Relaxed structures: MgZn2Te3

One point defect at a time was put into MgZn2Te3: Mg vacancy (site 1 of 2); Te vacancy (site 1 of 6). The perfect cell has 36 atoms. Its lattice was held, and the atoms relaxed.

A neutral Mg vacancy (site 1 of 2) in MgZn2Te3 (Cm), 36-atom cell, relaxed in r2SCAN:
35
Lattice="8.1792 6.5894 0.0061 -8.1792 6.5894 -0.0061 -2.892 0 10.1165" pbc="T T T"
Te 5.099 4.393 0.18
Te -3.075 6.57 0.162
Te 5.105 8.806 0.168
Te 1.429 2.189 0.799
Te 1.429 6.597 0.799
Te 1.414 10.982 0.779
Zn 1.199 4.393 2.276
Zn -6.963 6.562 2.313
Zn 1.216 8.814 2.319
Zn -2.653 2.208 2.815
Zn -2.653 6.578 2.815
Zn -2.577 10.982 2.801
Te -1.186 4.393 3.495
Te 6.976 6.598 3.526
Te -1.203 8.778 3.52
Te 3.203 4.393 3.993
Te -4.977 6.382 4.041
Te 3.202 8.993 4.047
Mg 2.909 6.685 5.582
Mg -5.27 8.691 5.576
Zn -0.926 4.393 6.198
Zn -8.976 6.499 6.202
Zn -0.797 8.876 6.208
Te 0.45 2.191 6.943
Te 0.45 6.595 6.943
Te 0.648 10.982 6.864
Te -3.34 4.393 7.189
Te 5.001 6.598 7.389
Te -3.178 8.777 7.383
Mg -3.481 2.266 8.95
Mg -3.481 6.52 8.95
Mg -3.498 10.982 8.996
Zn -7.378 4.393 9.499
Zn 0.86 6.603 9.604
Zn -7.32 8.772 9.598

A neutral Mg vacancy (site 1 of 2) in MgZn2Te3 (Cm), 36-atom cell, relaxed in PBEsol:
35
Lattice="8.1236 6.542 -0.0009 -8.1236 6.542 0.0009 -2.8808 0 10.0497" pbc="T T T"
Te 5.052 4.361 0.182
Te -3.058 6.518 0.171
Te 5.065 8.747 0.17
Te 1.423 2.169 0.804
Te 1.423 6.554 0.804
Te 1.407 10.903 0.776
Zn 1.2 4.361 2.262
Zn -6.913 6.513 2.313
Zn 1.21 8.752 2.312
Zn -2.641 2.201 2.808
Zn -2.641 6.522 2.808
Zn -2.552 10.903 2.788
Te -1.17 4.361 3.47
Te 6.926 6.555 3.498
Te -1.198 8.709 3.499
Te 3.19 4.361 3.966
Te -4.944 6.259 4.045
Te 3.179 9.006 4.044
Mg 2.876 6.659 5.533
Mg -5.247 8.605 5.534
Zn -0.945 4.361 6.155
Zn -8.907 6.448 6.162
Zn -0.783 8.817 6.162
Te 0.675 10.903 6.804
Te 0.427 2.18 6.903
Te 0.427 6.543 6.903
Te -3.386 4.361 7.058
Te 4.976 6.559 7.322
Te -3.148 8.705 7.323
Mg -3.46 2.276 8.882
Mg -3.46 6.446 8.882
Mg -3.495 10.903 8.933
Zn -7.339 4.361 9.438
Zn 0.845 6.561 9.541
Zn -7.279 8.704 9.542

A neutral Te vacancy (site 1 of 6) in MgZn2Te3 (Cm), 36-atom cell, relaxed in r2SCAN:
35
Lattice="8.1792 6.5894 0.0061 -8.1792 6.5894 -0.0061 -2.892 0 10.1165" pbc="T T T"
Te -3.15 6.636 0.069
Te 5.029 8.739 0.075
Te 5.092 4.393 0.194
Te 1.387 10.982 0.824
Te 1.34 2.349 0.948
Te 1.34 6.437 0.948
Zn -7.009 6.649 2.207
Zn 1.17 8.727 2.213
Zn -2.95 7.148 2.596
Zn 5.23 8.227 2.602
Zn 0.932 4.393 2.844
Zn -2.543 10.982 2.809
Te 7.008 6.582 3.542
Te -1.172 8.793 3.536
Te -5.04 6.586 3.994
Te 3.139 8.789 4
Te 3.343 4.393 4.09
Zn -0.116 4.393 5.098
Mg -5.146 4.393 5.724
Mg 2.988 6.604 5.709
Mg -5.191 8.772 5.703
Zn -8.972 6.642 6.227
Zn -0.793 8.733 6.233
Te 0.473 2.278 6.894
Te 0.473 6.508 6.894
Te 0.494 10.982 6.928
Te -2.971 4.393 7.304
Te 5.07 6.64 7.499
Te -3.11 8.736 7.493
Mg -3.448 2.329 9.02
Mg -3.448 6.457 9.02
Mg -3.497 10.982 9.018
Zn -7.411 4.393 9.602
Zn 0.699 6.488 9.588
Zn -7.48 8.887 9.582

A neutral Te vacancy (site 1 of 6) in MgZn2Te3 (Cm), 36-atom cell, relaxed in PBEsol:
35
Lattice="8.1236 6.542 -0.0009 -8.1236 6.542 0.0009 -2.8808 0 10.0497" pbc="T T T"
Te -3.14 6.592 0.056
Te 4.984 8.673 0.055
Te 5.041 4.361 0.196
Te 1.368 10.903 0.819
Te 1.321 2.348 0.957
Te 1.321 6.375 0.957
Zn -6.971 6.601 2.194
Zn 1.153 8.664 2.193
Zn -2.931 7.095 2.576
Zn 5.192 8.169 2.575
Zn 0.924 4.361 2.833
Zn -2.523 10.903 2.793
Te 6.962 6.532 3.514
Te -1.162 8.733 3.514
Te -5.017 6.536 3.962
Te 3.107 8.729 3.961
Te 3.316 4.361 4.052
Zn -0.127 4.361 5.08
Mg -5.096 4.361 5.708
Mg 2.955 6.558 5.676
Mg -5.169 8.707 5.677
Zn -8.903 6.593 6.183
Zn -0.779 8.672 6.182
Te 0.45 2.271 6.863
Te 0.45 6.452 6.863
Te 0.489 10.903 6.886
Te -2.865 4.361 7.206
Te 5.048 6.599 7.44
Te -3.076 8.665 7.441
Mg -3.428 2.335 8.947
Mg -3.428 6.388 8.947
Mg -3.498 10.903 8.952
Zn -7.378 4.361 9.549
Zn 0.671 6.442 9.536
Zn -7.452 8.823 9.537
